Relaxed structures: In4AsSb3

In In4AsSb3, every As atom was replaced by N or P. Each began in the structure of In4AsSb3, and the atoms and the lattice relaxed within its symmetry.

In4AsSb3 (P3m1), relaxed in mBEEF (VASP):
{"group": "P3m1", "cell": {"a": 4.546, "c": 14.954}, "sites": [["As", "1a", 0, 0, 0.3184], ["In", "1a", 0, 0, 0.0092], ["In", "1a", 0, 0, 0.4965], ["In", "1c", "2/3", "1/3", 0.266], ["In", "1c", "2/3", "1/3", 0.7527], ["Sb", "1a", 0, 0, 0.8191], ["Sb", "1c", "2/3", "1/3", 0.0751], ["Sb", "1c", "2/3", "1/3", 0.563]]}

In4AsSb3 (P3m1), relaxed in HSE06 (our DFT code):
{"group": "P3m1", "cell": {"a": 4.545, "c": 14.946}, "sites": [["As", "1c", "2/3", "1/3", 0.6818], ["In", "1b", "1/3", "2/3", 0.2473], ["In", "1b", "1/3", "2/3", 0.7339], ["In", "1c", "2/3", "1/3", 0.5038], ["In", "1c", "2/3", "1/3", 0.991], ["Sb", "1b", "1/3", "2/3", 0.4369], ["Sb", "1b", "1/3", "2/3", 0.9245], ["Sb", "1c", "2/3", "1/3", 0.1807]]}

In4AsSb3 (P3m1), relaxed in HSE12+SOC (our DFT code):
{"group": "P3m1", "cell": {"a": 4.531, "c": 14.907}, "sites": [["As", "1c", "2/3", "1/3", 0.6818], ["In", "1b", "1/3", "2/3", 0.2474], ["In", "1b", "1/3", "2/3", 0.734], ["In", "1c", "2/3", "1/3", 0.5039], ["In", "1c", "2/3", "1/3", 0.991], ["Sb", "1b", "1/3", "2/3", 0.4368], ["Sb", "1b", "1/3", "2/3", 0.9245], ["Sb", "1c", "2/3", "1/3", 0.1807]]}

In4AsSb3 (P3m1), relaxed in vdW-DF (SIESTA):
{"group": "P3m1", "cell": {"a": 4.704, "c": 15.514}, "sites": [["As", "1a", 0, 0, 0.3186], ["In", "1a", 0, 0, 0.0088], ["In", "1a", 0, 0, 0.4964], ["In", "1c", "2/3", "1/3", 0.2657], ["In", "1c", "2/3", "1/3", 0.7524], ["Sb", "1a", 0, 0, 0.8193], ["Sb", "1c", "2/3", "1/3", 0.0754], ["Sb", "1c", "2/3", "1/3", 0.5633]]}

In4NSb3 (P3m1), unstable to distortion according to a learned potential, relaxed in mBEEF (VASP):
{"group": "P3m1", "cell": {"a": 4.378, "c": 14.46}, "sites": [["In", "1b", "1/3", "2/3", 0.2559], ["In", "1b", "1/3", "2/3", 0.7105], ["In", "1c", "2/3", "1/3", 0.5314], ["In", "1c", "2/3", "1/3", 0.984], ["N", "1c", "2/3", "1/3", 0.68], ["Sb", "1b", "1/3", "2/3", 0.4499], ["Sb", "1b", "1/3", "2/3", 0.909], ["Sb", "1c", "2/3", "1/3", 0.1793]]}

In4NSb3 (P3m1), unstable to distortion according to a learned potential, relaxed in HSE12+SOC (our DFT code):
{"group": "P3m1", "cell": {"a": 4.356, "c": 14.398}, "sites": [["In", "1a", 0, 0, 0.0162], ["In", "1a", 0, 0, 0.4681], ["In", "1c", "2/3", "1/3", 0.2899], ["In", "1c", "2/3", "1/3", 0.7435], ["N", "1a", 0, 0, 0.3198], ["Sb", "1a", 0, 0, 0.8209], ["Sb", "1c", "2/3", "1/3", 0.0923], ["Sb", "1c", "2/3", "1/3", 0.5494]]}

In4NSb3 (P3m1), unstable to distortion according to a learned potential, relaxed in vdW-DF (SIESTA):
{"group": "P3m1", "cell": {"a": 4.531, "c": 15.063}, "sites": [["In", "1a", 0, 0, 0.0154], ["In", "1a", 0, 0, 0.4685], ["In", "1c", "2/3", "1/3", 0.2891], ["In", "1c", "2/3", "1/3", 0.7438], ["N", "1a", 0, 0, 0.3213], ["Sb", "1a", 0, 0, 0.8205], ["Sb", "1c", "2/3", "1/3", 0.0905], ["Sb", "1c", "2/3", "1/3", 0.5507]]}

In4PSb3 (P3m1), relaxed in r2SCAN (our DFT code):
{"group": "P3m1", "cell": {"a": 4.511, "c": 14.868}, "sites": [["In", "1a", 0, 0, 0.0103], ["In", "1a", 0, 0, 0.4912], ["In", "1c", "2/3", "1/3", 0.2705], ["In", "1c", "2/3", "1/3", 0.7509], ["P", "1a", 0, 0, 0.318], ["Sb", "1a", 0, 0, 0.8197], ["Sb", "1c", "2/3", "1/3", 0.0788], ["Sb", "1c", "2/3", "1/3", 0.5606]]}

In4PSb3 (P3m1), relaxed in mBEEF (VASP):
{"group": "P3m1", "cell": {"a": 4.509, "c": 14.84}, "sites": [["In", "1a", 0, 0, 0.0105], ["In", "1a", 0, 0, 0.4922], ["In", "1c", "2/3", "1/3", 0.2705], ["In", "1c", "2/3", "1/3", 0.7504], ["P", "1a", 0, 0, 0.3185], ["Sb", "1a", 0, 0, 0.8192], ["Sb", "1c", "2/3", "1/3", 0.0783], ["Sb", "1c", "2/3", "1/3", 0.5604]]}

In4PSb3 (P3m1), relaxed in HSE06 (our DFT code):
{"group": "P3m1", "cell": {"a": 4.507, "c": 14.838}, "sites": [["In", "1a", 0, 0, 0.0103], ["In", "1a", 0, 0, 0.4914], ["In", "1c", "2/3", "1/3", 0.2704], ["In", "1c", "2/3", "1/3", 0.7511], ["P", "1a", 0, 0, 0.3181], ["Sb", "1a", 0, 0, 0.8196], ["Sb", "1c", "2/3", "1/3", 0.0786], ["Sb", "1c", "2/3", "1/3", 0.5606]]}

In4PSb3 (P3m1), relaxed in HSE12+SOC (our DFT code):
{"group": "P3m1", "cell": {"a": 4.493, "c": 14.801}, "sites": [["In", "1a", 0, 0, 0.0103], ["In", "1a", 0, 0, 0.4914], ["In", "1c", "2/3", "1/3", 0.2703], ["In", "1c", "2/3", "1/3", 0.7511], ["P", "1a", 0, 0, 0.3181], ["Sb", "1a", 0, 0, 0.8196], ["Sb", "1c", "2/3", "1/3", 0.0786], ["Sb", "1c", "2/3", "1/3", 0.5606]]}

In4PSb3 (P3m1), relaxed in vdW-DF (SIESTA):
{"group": "P3m1", "cell": {"a": 4.662, "c": 15.383}, "sites": [["In", "1b", "1/3", "2/3", 0.2493], ["In", "1b", "1/3", "2/3", 0.7295], ["In", "1c", "2/3", "1/3", 0.5088], ["In", "1c", "2/3", "1/3", 0.9896], ["P", "1c", "2/3", "1/3", 0.6815], ["Sb", "1b", "1/3", "2/3", 0.4396], ["Sb", "1b", "1/3", "2/3", 0.9212], ["Sb", "1c", "2/3", "1/3", 0.1805]]}

In4PSb3 (P3m1), held on the lattice of In4AsSb3, relaxed in r2SCAN (our DFT code):
{"group": "P3m1", "cell": {"a": 4.548, "c": 14.973}, "sites": [["In", "1b", "1/3", "2/3", 0.249], ["In", "1b", "1/3", "2/3", 0.7296], ["In", "1c", "2/3", "1/3", 0.5086], ["In", "1c", "2/3", "1/3", 0.9896], ["P", "1c", "2/3", "1/3", 0.6816], ["Sb", "1b", "1/3", "2/3", 0.4395], ["Sb", "1b", "1/3", "2/3", 0.9215], ["Sb", "1c", "2/3", "1/3", 0.1805]]}

In4PSb3 (P3m1), held on the lattice of In4AsSb3, relaxed in mBEEF (VASP):
{"group": "P3m1", "cell": {"a": 4.546, "c": 14.952}, "sites": [["In", "1a", 0, 0, 0.0106], ["In", "1a", 0, 0, 0.4924], ["In", "1c", "2/3", "1/3", 0.2701], ["In", "1c", "2/3", "1/3", 0.7506], ["P", "1a", 0, 0, 0.3189], ["Sb", "1a", 0, 0, 0.8191], ["Sb", "1c", "2/3", "1/3", 0.078], ["Sb", "1c", "2/3", "1/3", 0.5604]]}

In4PSb3 (P3m1), held on the lattice of In4AsSb3, relaxed in HSE06 (our DFT code):
{"group": "P3m1", "cell": {"a": 4.545, "c": 14.946}, "sites": [["In", "1a", 0, 0, 0.0104], ["In", "1a", 0, 0, 0.4916], ["In", "1c", "2/3", "1/3", 0.2702], ["In", "1c", "2/3", "1/3", 0.7512], ["P", "1a", 0, 0, 0.3185], ["Sb", "1a", 0, 0, 0.8193], ["Sb", "1c", "2/3", "1/3", 0.0783], ["Sb", "1c", "2/3", "1/3", 0.5605]]}

In4PSb3 (P3m1), held on the lattice of In4AsSb3, relaxed in HSE12+SOC (our DFT code):
{"group": "P3m1", "cell": {"a": 4.531, "c": 14.907}, "sites": [["In", "1a", 0, 0, 0.0103], ["In", "1a", 0, 0, 0.4916], ["In", "1c", "2/3", "1/3", 0.2702], ["In", "1c", "2/3", "1/3", 0.7511], ["P", "1a", 0, 0, 0.3185], ["Sb", "1a", 0, 0, 0.8194], ["Sb", "1c", "2/3", "1/3", 0.0783], ["Sb", "1c", "2/3", "1/3", 0.5605]]}

In4PSb3 (P3m1), held on the lattice of In4AsSb3, relaxed in vdW-DF (SIESTA):
{"group": "P3m1", "cell": {"a": 4.704, "c": 15.513}, "sites": [["In", "1b", "1/3", "2/3", 0.2492], ["In", "1b", "1/3", "2/3", 0.7295], ["In", "1c", "2/3", "1/3", 0.5086], ["In", "1c", "2/3", "1/3", 0.9896], ["P", "1c", "2/3", "1/3", 0.6811], ["Sb", "1b", "1/3", "2/3", 0.4397], ["Sb", "1b", "1/3", "2/3", 0.9215], ["Sb", "1c", "2/3", "1/3", 0.1807]]}
